Relaxed structures: Si3N4

In Si3N4 at 6 GPa, every Si atom was replaced by Ge or Sn. Each began in the structure of Si3N4, and the atoms and the lattice relaxed at 6 GPa within its symmetry.

Ge3N4 (Fd-3m), at 6 GPa, relaxed in PBEsol (VASP):
{"group": "Fd-3m", "origin": 2, "cell": {"a": 8.164}, "sites": [["Ge", "8b", 0.125, 0.125, 0.625], ["Ge", "16c", 0, 0, 0], ["N", "32e", 0.0079, 0.0079, 0.2421]]}

Sn3N4 (Fd-3m), at 6 GPa, relaxed in PBEsol (VASP):
{"group": "Fd-3m", "origin": 2, "cell": {"a": 8.95}, "sites": [["N", "32e", 0.0087, 0.0087, 0.2413], ["Sn", "8b", 0.125, 0.125, 0.625], ["Sn", "16c", 0, 0, 0]]}
